Relaxed structures: NaFeAs

Films of NaFeAs with (100) faces were cut to different thicknesses. Each has the bulk's composition, and bare surfaces. Indices refer to the conventional cell of the ordered crystal (P4/nmm). The in-plane lattice was held at the bulk's, and all atoms relaxed.

NaFeAs (P4/nmm), relaxed in PBEsol (Quantum ESPRESSO):
{"group": "P4/nmm", "origin": 2, "cell": {"a": 3.87, "c": 6.871}, "sites": [["As", "2c", 0.25, 0.25, 0.8145], ["Fe", "2a", 0.25, 0.75, 0], ["Na", "2c", 0.25, 0.25, 0.3476]]}

The (100) surface of NaFeAs (P4/nmm), 3.9 Å film, relaxed in PBEsol (Quantum ESPRESSO) (doubtful):
6
Lattice="3.8692 0 0 0 6.8716 0 0 0 14.9341" pbc="T T F"
Na 0 2.335 6.172
As 0 5.54 6.305
Fe 1.935 6.628 6.967
Fe 0 0.243 7.967
As 1.935 1.331 8.629
Na 1.935 4.537 8.762

The (100) surface of NaFeAs (P4/nmm), 5.8 Å film, relaxed in PBEsol (Quantum ESPRESSO) (doubtful):
9
Lattice="3.8692 0 0 0 6.8716 0 0 0 16.8683" pbc="T T F"
Na 0 2.019 6.018
As 0 5.86 6.339
Fe 1.935 6.754 7.065
Fe 0 0.138 8.434
As 1.935 1.668 8.434
Na 1.935 4.403 8.434
Fe 1.935 6.754 9.803
As 0 5.86 10.529
Na 0 2.019 10.85

The (100) surface of NaFeAs (P4/nmm), 7.7 Å film, relaxed in PBEsol (Quantum ESPRESSO) (doubtful):
12
Lattice="3.8692 0 0 0 6.8716 0 0 0 18.8024" pbc="T T F"
Na 0 1.932 5.978
As 0 5.804 6.353
Fe 1.935 6.754 7.034
Na 1.935 4.318 8.221
Fe 0 0.073 8.47
As 1.935 1.47 8.619
As 0 5.402 10.184
Fe 1.935 6.799 10.333
Na 0 2.553 10.581
Fe 0 0.118 11.768
As 1.935 1.067 12.449
Na 1.935 4.94 12.825

The (100) surface of NaFeAs (P4/nmm), 9.7 Å film, relaxed in PBEsol (Quantum ESPRESSO) (doubtful):
15
Lattice="3.8692 0 0 0 6.8716 0 0 0 20.7365" pbc="T T F"
Na 0 2.184 6.062
As 0 5.705 6.435
Fe 1.935 6.818 6.741
Na 1.935 4.446 8.349
Fe 0 0.026 8.445
As 1.935 1.377 8.485
Fe 1.935 0.029 10.368
Na 0 2.465 10.368
As 0 5.613 10.368
Fe 0 0.026 12.291
As 1.935 1.377 12.252
Na 1.935 4.446 12.387
Fe 1.935 6.818 13.996
As 0 5.705 14.302
Na 0 2.184 14.674
